Relaxed structures: LiOH

A uniaxial stress strained LiOH along [0001]. Positive strain is tensile. Indices refer to the conventional cell of the ordered crystal (R3m). The atoms and the rest of the lattice relaxed, so that the only stress is the imposed one.

LiOH (R3m), relaxed in PBEsol (VASP):
{"group": "R3m", "cell": {"a": 3.404, "c": 6.733}, "sites": [["H", "3a", 0, 0, 0.5644], ["Li", "3a", 0, 0, 0.1306], ["O", "3a", 0, 0, 0.4182]]}

LiOH (R3m), -1.5% uniaxial strain along [0001], relaxed in PBEsol (VASP) (doubtful):
{"group": "R3m", "cell": {"a": 3.411, "c": 6.632}, "sites": [["H", "3a", 0, 0, 0.5665], ["Li", "3a", 0, 0, 0.1285], ["O", "3a", 0, 0, 0.4182]]}

LiOH (R3m), -3% uniaxial strain along [0001], relaxed in PBEsol (VASP) (doubtful):
{"group": "R3m", "cell": {"a": 3.42, "c": 6.531}, "sites": [["H", "3a", 0, 0, 0.5688], ["Li", "3a", 0, 0, 0.1262], ["O", "3a", 0, 0, 0.4182]]}

LiOH (R3m), -4.5% uniaxial strain along [0001], relaxed in PBEsol (VASP) (doubtful):
{"group": "R3m", "cell": {"a": 3.429, "c": 6.43}, "sites": [["H", "3a", 0, 0, 0.5712], ["Li", "3a", 0, 0, 0.1236], ["O", "3a", 0, 0, 0.4184]]}

LiOH (R3m), -4.5% uniaxial strain along [0001], other dimensions held, relaxed in PBEsol (VASP) (doubtful):
{"group": "R3m", "cell": {"a": 3.404, "c": 6.43}, "sites": [["H", "3a", 0, 0, 0.5713], ["Li", "3a", 0, 0, 0.1235], ["O", "3a", 0, 0, 0.4184]]}
